Relaxed structures: ZrTiSi

One point defect at a time was put into ZrTiSi: Zr-on-Ti antisite; N interstitial. The perfect cell has 24 atoms. Its lattice was held, and the atoms relaxed.

A neutral Zr-on-Ti antisite in ZrTiSi (P4/nmm), 24-atom cell, relaxed in r2SCAN (VASP):
{"group": "I-4m2", "cell": {"a": 7.594, "c": 14.679}, "sites": [["Si", "8i", 0, 0.2506, 0.1294], ["Si", "8i", 0, 0.2554, 0.6306], ["Ti", "2a", 0, 0, 0], ["Ti", "4f", 0, 0.5, 0.0009], ["Ti", "8g", 0.2451, 0.2451, 0], ["Zr", "2b", 0, 0, 0.5], ["Zr", "8i", 0, 0.2486, 0.8211], ["Zr", "8i", 0, 0.2502, 0.3208]]}

A neutral Zr-on-Ti antisite in ZrTiSi (P4/nmm), 24-atom cell, relaxed in PBEsol (VASP):
{"group": "I-4m2", "cell": {"a": 7.506, "c": 14.614}, "sites": [["Si", "8i", 0, 0.2511, 0.6297], ["Si", "8i", 0, 0.2557, 0.1309], ["Ti", "2b", 0, 0, 0.5], ["Ti", "4f", 0, 0.5, 0.5007], ["Ti", "8g", 0.2454, 0.2454, 0.5], ["Zr", "2a", 0, 0, 0], ["Zr", "8i", 0, 0.2482, 0.3205], ["Zr", "8i", 0, 0.2497, 0.8202]]}

A neutral N interstitial in ZrTiSi (P4/nmm), 24-atom cell, relaxed in r2SCAN (VASP):
{"group": "I4mm", "cell": {"a": 7.594, "c": 14.679}, "sites": [["N", "2a", 0, 0, 0.7272], ["Si", "2a", 0, 0, 0.3818], ["Si", "2a", 0, 0, 0.8831], ["Si", "4b", 0, 0.5, 0.3802], ["Si", "8c", 0.2456, 0.2456, 0.121], ["Ti", "8d", 0, 0.2446, 0.2519], ["Ti", "8d", 0, 0.2569, 0.7508], ["Zr", "2a", 0, 0, 0.0723], ["Zr", "2a", 0, 0, 0.5739], ["Zr", "4b", 0, 0.5, 0.0719], ["Zr", "8c", 0.2479, 0.2479, 0.928]]}

A neutral N interstitial in ZrTiSi (P4/nmm), 24-atom cell, relaxed in PBEsol (VASP):
{"group": "I4mm", "cell": {"a": 7.506, "c": 14.614}, "sites": [["N", "2a", 0, 0, 0.7289], ["Si", "2a", 0, 0, 0.3831], ["Si", "2a", 0, 0, 0.881], ["Si", "4b", 0, 0.5, 0.3805], ["Si", "8c", 0.2458, 0.2458, 0.1209], ["Ti", "8d", 0, 0.2435, 0.2519], ["Ti", "8d", 0, 0.259, 0.7504], ["Zr", "2a", 0, 0, 0.0708], ["Zr", "2a", 0, 0, 0.5747], ["Zr", "4b", 0, 0.5, 0.0713], ["Zr", "8c", 0.2479, 0.2479, 0.9288]]}
